Relaxed structures: Sr2MnO4

In Sr2MnO4, one Mn atom in 4 was replaced by Cr or Fe. All runs used one cell of 28 atoms, in which the atoms and the lattice relaxed.

Sr2MnO4 (I4/mmm), spin-polarized, relaxed in LDA (Quantum ESPRESSO):
{"group": "I4/mmm", "cell": {"a": 3.706, "c": 12.303}, "sites": [["Mn", "2a", 0, 0, 0], ["O", "4c", 0, 0.5, 0], ["O", "4e", 0, 0, 0.1566], ["Sr", "4e", 0, 0, 0.3552]]}

Cr substituting for Mn in Sr2MnO4 (I4/mmm), 1 in 4, spin-polarized, relaxed in LDA (Quantum ESPRESSO):
{"group": "C2/m", "cell": {"a": 10.505, "b": 10.504, "c": 6.684, "beta": 113.11}, "sites": [["Cr", "2a", 0, 0, 0], ["Mn", "2b", 0, 0.5, 0], ["Mn", "4e", 0.25, 0.25, 0], ["O", "4i", 0.0781, 0, 0.312], ["O", "4i", 0.0783, 0.5, 0.3138], ["O", "8j", 0.1247, 0.3753, 0.0001], ["O", "8j", 0.1256, 0.1256, 0], ["O", "8j", 0.1716, 0.25, 0.6863], ["Sr", "4i", 0.177, 0.5, 0.7111], ["Sr", "4i", 0.1788, 0, 0.7116], ["Sr", "8j", 0.0722, 0.2508, 0.2892]]}

Fe substituting for Mn in Sr2MnO4 (I4/mmm), 1 in 4, spin-polarized, relaxed in LDA (Quantum ESPRESSO):
{"group": "C2/m", "cell": {"a": 10.477, "b": 10.477, "c": 6.678, "beta": 113.09}, "sites": [["Fe", "2a", 0, 0, 0], ["Mn", "2b", 0, 0.5, 0], ["Mn", "4e", 0.25, 0.25, 0], ["O", "4i", 0.0777, 0, 0.3122], ["O", "4i", 0.0782, 0.5, 0.3133], ["O", "8j", 0.1248, 0.1247, 0.0003], ["O", "8j", 0.1251, 0.375, 0.0003], ["O", "8j", 0.1716, 0.2499, 0.6869], ["Sr", "4i", 0.1773, 0, 0.7108], ["Sr", "4i", 0.178, 0.5, 0.7107], ["Sr", "8j", 0.0721, 0.2496, 0.289]]}
